Relaxed structures: In5NP3As

In In5NP3As, every In atom was replaced by Al or Ga. Each began in the structure of In5NP3As, and the atoms and the lattice relaxed within its symmetry.

In5NP3As (Imm2), relaxed in PBEsol (our DFT code):
{"group": "Imm2", "cell": {"a": 4.077, "b": 4.078, "c": 28.34}, "sites": [["As", "2b", 0, 0.5, 0.7463], ["In", "2a", 0, 0, 0.0139], ["In", "2a", 0, 0, 0.1897], ["In", "2a", 0, 0, 0.4089], ["In", "2a", 0, 0, 0.5846], ["In", "2a", 0, 0, 0.8029], ["N", "2b", 0, 0.5, 0.5493], ["P", "2b", 0, 0.5, 0.1373], ["P", "2b", 0, 0.5, 0.3558], ["P", "2b", 0, 0.5, 0.9613]]}

In5NP3As (Imm2), relaxed in LDA (CP2K):
{"group": "Imm2", "cell": {"a": 4.051, "b": 4.051, "c": 28.196}, "sites": [["As", "2a", 0, 0, 0.7464], ["In", "2b", 0, 0.5, 0.0136], ["In", "2b", 0, 0.5, 0.1899], ["In", "2b", 0, 0.5, 0.4088], ["In", "2b", 0, 0.5, 0.5849], ["In", "2b", 0, 0.5, 0.8029], ["N", "2a", 0, 0, 0.5492], ["P", "2a", 0, 0, 0.1375], ["P", "2a", 0, 0, 0.3558], ["P", "2a", 0, 0, 0.9611]]}

Al5NP3As (Imm2), relaxed in PBEsol (our DFT code):
{"group": "Imm2", "cell": {"a": 3.77, "b": 3.77, "c": 25.753}, "sites": [["Al", "2b", 0, 0.5, 0.1971], ["Al", "2b", 0, 0.5, 0.4212], ["Al", "2b", 0, 0.5, 0.5881], ["Al", "2b", 0, 0.5, 0.8133], ["Al", "2b", 0, 0.5, 0.9803], ["As", "2a", 0, 0, 0.7552], ["N", "2a", 0, 0, 0.9507], ["P", "2a", 0, 0, 0.1426], ["P", "2a", 0, 0, 0.3672], ["P", "2a", 0, 0, 0.5343]]}

Al5NP3As (Imm2), relaxed in LDA (CP2K):
{"group": "Imm2", "cell": {"a": 3.735, "b": 3.735, "c": 25.678}, "sites": [["Al", "2a", 0, 0, 0.1971], ["Al", "2a", 0, 0, 0.4202], ["Al", "2a", 0, 0, 0.5886], ["Al", "2a", 0, 0, 0.8128], ["Al", "2a", 0, 0, 0.9813], ["As", "2b", 0, 0.5, 0.7549], ["N", "2b", 0, 0.5, 0.9507], ["P", "2b", 0, 0.5, 0.1429], ["P", "2b", 0, 0.5, 0.3664], ["P", "2b", 0, 0.5, 0.535]]}

Ga5NP3As (Imm2), relaxed in PBEsol (our DFT code):
{"group": "Imm2", "cell": {"a": 3.762, "b": 3.762, "c": 26.184}, "sites": [["As", "2a", 0, 0, 0.7464], ["Ga", "2b", 0, 0.5, 0.0137], ["Ga", "2b", 0, 0.5, 0.1896], ["Ga", "2b", 0, 0.5, 0.4088], ["Ga", "2b", 0, 0.5, 0.5847], ["Ga", "2b", 0, 0.5, 0.8031], ["N", "2a", 0, 0, 0.5492], ["P", "2a", 0, 0, 0.1373], ["P", "2a", 0, 0, 0.3559], ["P", "2a", 0, 0, 0.9612]]}

Ga5NP3As (Imm2), relaxed in LDA (CP2K):
{"group": "Imm2", "cell": {"a": 3.738, "b": 3.738, "c": 26.039}, "sites": [["As", "2b", 0, 0.5, 0.7465], ["Ga", "2a", 0, 0, 0.0134], ["Ga", "2a", 0, 0, 0.1897], ["Ga", "2a", 0, 0, 0.4087], ["Ga", "2a", 0, 0, 0.585], ["Ga", "2a", 0, 0, 0.8031], ["N", "2b", 0, 0.5, 0.5492], ["P", "2b", 0, 0.5, 0.1375], ["P", "2b", 0, 0.5, 0.3558], ["P", "2b", 0, 0.5, 0.961]]}
